Relaxed structures: TaNbP2

Biaxial strain was applied to TaNbP2 in the (001) plane. Positive strain is tensile. Indices refer to the conventional cell of the ordered crystal (Imm2). On the tetragonal axes of the simpler crystal in which Nb and Ta aren't told apart, (001) is of the type {001}. The atoms and the rest of the lattice relaxed, so that the only stress is the imposed one.

TaNbP2 (Imm2), relaxed in r2SCAN (VASP):
{"group": "Imm2", "cell": {"a": 3.326, "b": 3.331, "c": 34.324}, "sites": [["Nb", "2a", 0, 0, 0.7498], ["Nb", "2b", 0, 0.5, 0.4999], ["Nb", "2b", 0, 0.5, 0.8333], ["P", "2a", 0, 0, 0.2776], ["P", "2a", 0, 0, 0.6108], ["P", "2a", 0, 0, 0.9442], ["P", "2b", 0, 0.5, 0.0277], ["P", "2b", 0, 0.5, 0.361], ["P", "2b", 0, 0.5, 0.694], ["Ta", "2a", 0, 0, 0.0831], ["Ta", "2a", 0, 0, 0.4165], ["Ta", "2b", 0, 0.5, 0.1662]]}

TaNbP2 (Imm2), relaxed in PBEsol (VASP):
{"group": "Imm2", "cell": {"a": 3.31, "b": 3.315, "c": 33.918}, "sites": [["Nb", "2a", 0, 0, 0.7499], ["Nb", "2b", 0, 0.5, 0.4999], ["Nb", "2b", 0, 0.5, 0.8334], ["P", "2a", 0, 0, 0.2775], ["P", "2a", 0, 0, 0.6107], ["P", "2a", 0, 0, 0.9441], ["P", "2b", 0, 0.5, 0.0274], ["P", "2b", 0, 0.5, 0.3608], ["P", "2b", 0, 0.5, 0.6941], ["Ta", "2a", 0, 0, 0.0831], ["Ta", "2a", 0, 0, 0.4165], ["Ta", "2b", 0, 0.5, 0.1664]]}

TaNbP2 (Imm2), +0.5% biaxial strain in the (001) plane, relaxed in r2SCAN (VASP):
{"group": "Imm2", "cell": {"a": 3.343, "b": 3.347, "c": 34.189}, "sites": [["Nb", "2a", 0, 0, 0.5], ["Nb", "2a", 0, 0, 0.8334], ["Nb", "2b", 0, 0.5, 0.7498], ["P", "2a", 0, 0, 0.0276], ["P", "2a", 0, 0, 0.361], ["P", "2a", 0, 0, 0.6939], ["P", "2b", 0, 0.5, 0.2775], ["P", "2b", 0, 0.5, 0.6107], ["P", "2b", 0, 0.5, 0.9441], ["Ta", "2a", 0, 0, 0.1663], ["Ta", "2b", 0, 0.5, 0.0832], ["Ta", "2b", 0, 0.5, 0.4166]]}

TaNbP2 (Imm2), +0.5% biaxial strain in the (001) plane, relaxed in PBEsol (VASP):
{"group": "Imm2", "cell": {"a": 3.327, "b": 3.332, "c": 33.736}, "sites": [["Nb", "2a", 0, 0, 0.7501], ["Nb", "2b", 0, 0.5, 0.5], ["Nb", "2b", 0, 0.5, 0.8335], ["P", "2a", 0, 0, 0.2774], ["P", "2a", 0, 0, 0.6106], ["P", "2a", 0, 0, 0.944], ["P", "2b", 0, 0.5, 0.0273], ["P", "2b", 0, 0.5, 0.3607], ["P", "2b", 0, 0.5, 0.6941], ["Ta", "2a", 0, 0, 0.0832], ["Ta", "2a", 0, 0, 0.4166], ["Ta", "2b", 0, 0.5, 0.1665]]}

TaNbP2 (Imm2), +1% biaxial strain in the (001) plane, relaxed in r2SCAN (VASP):
{"group": "Imm2", "cell": {"a": 3.36, "b": 3.364, "c": 34.039}, "sites": [["Nb", "2a", 0, 0, 0.5], ["Nb", "2a", 0, 0, 0.8334], ["Nb", "2b", 0, 0.5, 0.7499], ["P", "2a", 0, 0, 0.0275], ["P", "2a", 0, 0, 0.3609], ["P", "2a", 0, 0, 0.6939], ["P", "2b", 0, 0.5, 0.2774], ["P", "2b", 0, 0.5, 0.6106], ["P", "2b", 0, 0.5, 0.944], ["Ta", "2a", 0, 0, 0.1663], ["Ta", "2b", 0, 0.5, 0.0832], ["Ta", "2b", 0, 0.5, 0.4166]]}

TaNbP2 (Imm2), +1% biaxial strain in the (001) plane, relaxed in PBEsol (VASP):
{"group": "Imm2", "cell": {"a": 3.343, "b": 3.348, "c": 33.562}, "sites": [["Nb", "2a", 0, 0, 0.5001], ["Nb", "2a", 0, 0, 0.8336], ["Nb", "2b", 0, 0.5, 0.7502], ["P", "2a", 0, 0, 0.0272], ["P", "2a", 0, 0, 0.3607], ["P", "2a", 0, 0, 0.694], ["P", "2b", 0, 0.5, 0.2774], ["P", "2b", 0, 0.5, 0.6105], ["P", "2b", 0, 0.5, 0.9439], ["Ta", "2a", 0, 0, 0.1665], ["Ta", "2b", 0, 0.5, 0.0833], ["Ta", "2b", 0, 0.5, 0.4167]]}

TaNbP2 (Imm2), +1.5% biaxial strain in the (001) plane, relaxed in r2SCAN (VASP):
{"group": "Imm2", "cell": {"a": 3.376, "b": 3.381, "c": 33.876}, "sites": [["Nb", "2a", 0, 0, 0.5001], ["Nb", "2a", 0, 0, 0.8336], ["Nb", "2b", 0, 0.5, 0.75], ["P", "2a", 0, 0, 0.0275], ["P", "2a", 0, 0, 0.3609], ["P", "2a", 0, 0, 0.6938], ["P", "2b", 0, 0.5, 0.2774], ["P", "2b", 0, 0.5, 0.6106], ["P", "2b", 0, 0.5, 0.9439], ["Ta", "2a", 0, 0, 0.1664], ["Ta", "2b", 0, 0.5, 0.0833], ["Ta", "2b", 0, 0.5, 0.4167]]}

TaNbP2 (Imm2), +1.5% biaxial strain in the (001) plane, relaxed in PBEsol (VASP):
{"group": "Imm2", "cell": {"a": 3.36, "b": 3.365, "c": 33.405}, "sites": [["Nb", "2a", 0, 0, 0.7502], ["Nb", "2b", 0, 0.5, 0.5001], ["Nb", "2b", 0, 0.5, 0.8336], ["P", "2a", 0, 0, 0.2773], ["P", "2a", 0, 0, 0.6104], ["P", "2a", 0, 0, 0.9439], ["P", "2b", 0, 0.5, 0.0272], ["P", "2b", 0, 0.5, 0.3606], ["P", "2b", 0, 0.5, 0.6939], ["Ta", "2a", 0, 0, 0.0833], ["Ta", "2a", 0, 0, 0.4168], ["Ta", "2b", 0, 0.5, 0.1666]]}

TaNbP2 (Imm2), +1.5% biaxial strain in the (001) plane, other dimensions held, relaxed in r2SCAN (VASP):
{"group": "Imm2", "cell": {"a": 3.376, "b": 3.381, "c": 34.325}, "sites": [["Nb", "2a", 0, 0, 0.5], ["Nb", "2a", 0, 0, 0.8334], ["Nb", "2b", 0, 0.5, 0.7498], ["P", "2a", 0, 0, 0.0276], ["P", "2a", 0, 0, 0.361], ["P", "2a", 0, 0, 0.6939], ["P", "2b", 0, 0.5, 0.2775], ["P", "2b", 0, 0.5, 0.6107], ["P", "2b", 0, 0.5, 0.9441], ["Ta", "2a", 0, 0, 0.1663], ["Ta", "2b", 0, 0.5, 0.0832], ["Ta", "2b", 0, 0.5, 0.4166]]}

TaNbP2 (Imm2), +1.5% biaxial strain in the (001) plane, other dimensions held, relaxed in PBEsol (VASP):
{"group": "Imm2", "cell": {"a": 3.36, "b": 3.365, "c": 33.919}, "sites": [["Nb", "2a", 0, 0, 0.5], ["Nb", "2a", 0, 0, 0.8335], ["Nb", "2b", 0, 0.5, 0.7501], ["P", "2a", 0, 0, 0.0273], ["P", "2a", 0, 0, 0.3607], ["P", "2a", 0, 0, 0.694], ["P", "2b", 0, 0.5, 0.2774], ["P", "2b", 0, 0.5, 0.6106], ["P", "2b", 0, 0.5, 0.944], ["Ta", "2a", 0, 0, 0.1665], ["Ta", "2b", 0, 0.5, 0.0832], ["Ta", "2b", 0, 0.5, 0.4166]]}
